Relaxed structures: Ge9Si5

One point defect at a time was put into Ge9Si5: Si vacancy (site 1 of 5); Si vacancy (site 4 of 5); Ge vacancy (site 3 of 9). The perfect cell has 42 atoms. Its lattice was held, and the atoms relaxed.

Ge9Si5 (Cm), relaxed in r2SCAN:
{"group": "Cm", "cell": {"a": 17.195, "b": 3.949, "c": 9.667, "beta": 111.97}, "sites": [["Ge", "2a", 0.0023, 0, 0.2559], ["Ge", "2a", 0.0695, 0.5, 0.7104], ["Ge", "2a", 0.0731, 0.5, 0.9659], ["Ge", "2a", 0.1438, 0, 0.6752], ["Ge", "2a", 0.2156, 0.5, 0.3916], ["Ge", "2a", 0.2845, 0, 0.1044], ["Ge", "2a", 0.3547, 0.5, 0.8187], ["Ge", "2a", 0.4283, 0, 0.2914], ["Ge", "2a", 0.4994, 0.5, 0.0011], ["Si", "2a", 0.1451, 0, 0.428], ["Si", "2a", 0.2148, 0.5, 0.1421], ["Si", "2a", 0.2849, 0, 0.8558], ["Si", "2a", 0.3579, 0.5, 0.5715], ["Si", "2a", 0.4261, 0, 0.5383]]}

Ge9Si5 (Cm), relaxed in PBEsol:
{"group": "Cm", "cell": {"a": 17.178, "b": 3.947, "c": 9.659, "beta": 111.96}, "sites": [["Ge", "2a", 0.0024, 0, 0.2563], ["Ge", "2a", 0.0694, 0.5, 0.7101], ["Ge", "2a", 0.0731, 0.5, 0.9659], ["Ge", "2a", 0.1438, 0, 0.6749], ["Ge", "2a", 0.2157, 0.5, 0.3915], ["Ge", "2a", 0.2845, 0, 0.1043], ["Ge", "2a", 0.3546, 0.5, 0.8186], ["Ge", "2a", 0.4283, 0, 0.2917], ["Ge", "2a", 0.4994, 0.5, 0.0012], ["Si", "2a", 0.1454, 0, 0.4279], ["Si", "2a", 0.2149, 0.5, 0.142], ["Si", "2a", 0.2848, 0, 0.8557], ["Si", "2a", 0.3579, 0.5, 0.5715], ["Si", "2a", 0.4259, 0, 0.5385]]}

A neutral Si vacancy (site 1 of 5) in Ge9Si5 (Cm), 42-atom cell, relaxed in r2SCAN:
41
Lattice="-3.6185 0 8.9642 8.5977 -5.923 0.0015 8.5977 5.923 0.0015" pbc="T T T"
Ge 8.615 -1.976 0.007
Ge 8.615 1.976 0.007
Ge 7.191 -3.954 0.3
Ge 7.216 0 0.312
Ge 7.191 3.954 0.3
Si 3.17 -1.974 1.284
Si 3.17 1.974 1.284
Ge 1.803 0 1.523
Si 11.84 0 1.474
Ge 10.451 -1.962 1.656
Ge 10.451 1.962 1.656
Ge 6.359 -3.961 2.626
Ge 6.364 0 2.62
Ge 6.359 3.961 2.626
Ge 4.95 -1.973 2.917
Ge 4.95 1.973 2.917
Ge 13.59 0 3.28
Si 0.879 0 3.79
Si 9.544 -1.953 3.886
Si 9.544 1.953 3.886
Si 8.227 -3.922 4.138
Si 8.227 3.922 4.138
Si 8.217 0 4.18
Si 4.021 -2.007 5.134
Si 4.021 2.007 5.134
Ge 2.681 0 5.419
Ge 11.382 -1.859 5.457
Ge 11.382 1.859 5.457
Ge 7.219 -3.975 6.31
Ge 14.27 0 6.298
Ge 7.219 3.975 6.31
Ge 7.287 0 6.423
Ge 5.863 -1.972 6.673
Ge 5.863 1.972 6.673
Si 10.393 -1.979 7.656
Si 1.792 0 7.67
Si 10.393 1.979 7.656
Ge 0.43 -1.954 8.002
Ge 0.43 1.954 8.002
Ge 9.097 0 8.136
Ge 13.537 0 8.761

A neutral Si vacancy (site 1 of 5) in Ge9Si5 (Cm), 42-atom cell, relaxed in PBEsol:
41
Lattice="-3.6145 0 8.9576 8.5891 -5.9201 0.0019 8.5891 5.9201 0.0019" pbc="T T T"
Ge 8.611 -1.98 0.006
Ge 8.611 1.98 0.006
Ge 7.167 -3.957 0.306
Ge 7.205 0 0.312
Ge 7.167 3.957 0.306
Si 3.175 -1.976 1.28
Si 3.175 1.976 1.28
Ge 1.8 0 1.511
Si 11.842 0 1.482
Ge 10.442 -1.959 1.661
Ge 10.442 1.959 1.661
Ge 6.346 -3.977 2.634
Ge 6.366 0 2.625
Ge 6.346 3.977 2.634
Ge 4.946 -1.975 2.923
Ge 4.946 1.975 2.923
Ge 13.525 0 3.359
Si 0.879 0 3.782
Si 9.558 -1.948 3.903
Si 9.558 1.948 3.903
Si 8.226 -3.918 4.139
Si 8.226 3.918 4.139
Si 8.224 0 4.179
Si 4.002 -2.021 5.136
Si 4.002 2.021 5.136
Ge 11.445 -1.762 5.443
Ge 2.679 0 5.411
Ge 11.445 1.762 5.443
Ge 14.147 0 6.236
Ge 7.188 -4.003 6.304
Ge 7.188 4.003 6.304
Ge 7.29 0 6.422
Ge 5.857 -1.974 6.66
Ge 5.857 1.974 6.66
Si 10.39 -1.976 7.625
Si 10.39 1.976 7.625
Si 1.788 0 7.661
Ge 0.422 -1.956 7.983
Ge 0.422 1.956 7.983
Ge 9.096 0 8.14
Ge 13.528 0 8.739

A neutral Si vacancy (site 4 of 5) in Ge9Si5 (Cm), 42-atom cell, spin-polarized, relaxed in r2SCAN:
41
Lattice="-3.6185 0 8.9642 8.5977 -5.923 0.0015 8.5977 5.923 0.0015" pbc="T T T"
Ge 8.636 -1.974 0.034
Ge 7.221 -3.942 0.313
Ge 7.221 -0.007 0.313
Ge 7.21 3.949 0.266
Si 3.195 -1.974 1.301
Si 11.745 -0.022 1.328
Si 3.148 1.997 1.326
Ge 1.85 -0.007 1.629
Ge 10.447 1.981 1.631
Ge 10.37 -1.974 1.801
Ge 6.418 -3.936 2.631
Ge 6.418 -0.013 2.631
Ge 6.348 3.949 2.582
Ge 4.979 -1.974 2.928
Ge 13.553 0.01 2.916
Ge 4.955 1.965 2.914
Si 0.895 -0.002 3.845
Si 9.493 1.977 3.847
Si 8.311 -3.909 4.129
Si 8.311 -0.04 4.129
Si 8.187 3.949 4.13
Si 12.576 -0.032 5.108
Si 3.979 2.007 5.107
Si 4.047 -1.974 5.152
Ge 11.109 -1.974 5.322
Ge 2.692 -0.003 5.456
Ge 11.29 1.977 5.458
Ge 7.292 -3.946 6.308
Ge 7.292 -0.003 6.308
Ge 7.261 3.949 6.346
Ge 14.439 -0.013 6.648
Ge 5.842 1.987 6.647
Ge 5.897 -1.974 6.685
Si 10.368 -1.974 7.642
Si 1.795 0.009 7.701
Si 10.393 1.966 7.703
Ge 0.471 -1.974 8.029
Ge 9.038 -0.008 8.043
Ge 0.441 1.982 8.041
Ge -3.602 0.004 8.948
Ge 4.996 1.97 8.95

A neutral Si vacancy (site 4 of 5) in Ge9Si5 (Cm), 42-atom cell, spin-polarized, relaxed in PBEsol (doubtful):
41
Lattice="-3.6145 0 8.9576 8.5891 -5.9201 0.0019 8.5891 5.9201 0.0019" pbc="T T T"
Ge 8.678 -1.973 0.078
Ge 7.198 3.947 0.235
Ge 7.216 -3.926 0.317
Ge 7.216 -0.02 0.317
Si 3.201 -1.973 1.304
Si 11.705 -0.063 1.344
Si 3.116 2.037 1.342
Ge 1.857 0 1.631
Ge 10.446 1.974 1.633
Ge 10.276 -1.973 2.043
Ge 6.443 -3.929 2.65
Ge 6.443 -0.018 2.65
Ge 6.339 3.947 2.563
Ge 4.983 -1.973 2.937
Ge 13.54 0.019 2.904
Ge 4.951 1.954 2.903
Si 0.883 0.012 3.84
Si 9.472 1.961 3.842
Si 8.395 -3.809 4.1
Si 8.395 -0.138 4.1
Si 8.182 3.947 4.11
Si 12.543 -0.048 5.091
Si 3.953 2.021 5.089
Si 4.041 -1.973 5.166
Ge 11.012 -1.973 5.23
Ge 2.683 0.001 5.45
Ge 11.272 1.972 5.452
Ge 7.301 -3.942 6.263
Ge 7.301 -0.005 6.263
Ge 7.255 3.947 6.328
Ge 14.418 -0.01 6.623
Ge 5.829 1.984 6.621
Ge 5.902 -1.973 6.694
Si 10.346 -1.973 7.599
Si 1.787 0.018 7.701
Si 10.376 1.955 7.703
Ge 0.47 -1.973 8.021
Ge 9.005 -0.017 8.049
Ge 0.416 1.99 8.048
Ge -3.588 0.011 8.934
Ge 5.001 1.962 8.936

A neutral Ge vacancy (site 3 of 9) in Ge9Si5 (Cm), 42-atom cell, relaxed in r2SCAN:
41
Lattice="-3.6185 0 8.9642 8.5977 -5.923 0.0015 8.5977 5.923 0.0015" pbc="T T T"
Ge 8.594 -1.974 0.011
Ge 8.615 2.002 0.015
Ge 8.615 5.895 0.015
Ge 7.213 -3.965 0.309
Ge 7.213 0.016 0.309
Ge 7.264 3.949 0.738
Si 3.172 -1.974 1.235
Si 11.816 -0.035 1.33
Si 3.218 2.009 1.329
Ge 1.879 0.029 1.613
Ge 10.476 1.945 1.615
Ge 10.428 -1.974 1.654
Ge 6.326 -4.043 2.599
Ge 6.326 0.094 2.599
Ge 4.949 -1.974 2.87
Ge 13.627 -0.255 2.909
Ge 5.029 2.229 2.908
Si 0.868 -0.011 3.793
Si 9.466 1.986 3.795
Si 8.107 3.949 3.841
Si 9.488 -1.974 3.902
Si 8.184 -3.955 4.136
Si 8.184 0.007 4.136
Si 4.026 -1.974 5.1
Si 12.619 -0.017 5.094
Si 4.021 1.991 5.093
Ge 2.669 -0.009 5.424
Ge 11.267 1.984 5.425
Ge 11.294 -1.974 5.571
Ge 7.225 3.949 6.159
Ge 7.264 -3.951 6.37
Ge 7.264 0.003 6.37
Ge 5.858 -1.974 6.675
Ge 14.439 -0.013 6.662
Ge 5.841 1.988 6.661
Si 1.792 0.01 7.675
Si 10.39 1.965 7.676
Ge 0.441 -1.974 7.924
Si 10.478 -1.974 7.89
Ge 9.074 -0.021 8.057
Ge 0.476 1.995 8.055

A neutral Ge vacancy (site 3 of 9) in Ge9Si5 (Cm), 42-atom cell, relaxed in PBEsol:
41
Lattice="-3.6145 0 8.9576 8.5891 -5.9201 0.0019 8.5891 5.9201 0.0019" pbc="T T T"
Ge 8.6 -1.973 0.017
Ge 8.594 2.021 0.029
Ge 8.594 5.873 0.029
Ge 7.204 -3.963 0.315
Ge 7.204 0.016 0.315
Ge 7.213 3.947 0.87
Si 3.166 -1.973 1.222
Si 11.837 -0.038 1.356
Si 3.248 2.012 1.354
Ge 1.883 0.036 1.615
Ge 10.472 1.937 1.617
Ge 10.435 -1.973 1.667
Ge 6.306 -4.047 2.605
Ge 6.306 0.1 2.605
Ge 4.943 -1.973 2.861
Ge 13.7 -0.341 2.895
Ge 5.111 2.315 2.894
Si 0.839 -0.032 3.783
Si 9.429 2.006 3.784
Si 8.005 3.947 3.754
Si 9.485 -1.973 3.915
Si 8.178 -3.955 4.127
Si 8.178 0.008 4.127
Si 4.014 -1.973 5.09
Si 12.612 -0.017 5.056
Si 4.023 1.99 5.054
Ge 2.654 -0.007 5.403
Ge 11.243 1.98 5.405
Ge 11.293 -1.973 5.581
Ge 7.211 3.947 6.119
Ge 7.26 -3.956 6.366
Ge 7.26 0.009 6.366
Ge 5.848 -1.973 6.667
Ge 14.402 -0.019 6.662
Ge 5.813 1.993 6.66
Si 1.795 0.012 7.662
Si 10.384 1.962 7.664
Ge 0.43 -1.973 7.894
Si 10.492 -1.973 7.911
Ge 9.067 -0.026 8.061
Ge 0.478 2 8.059
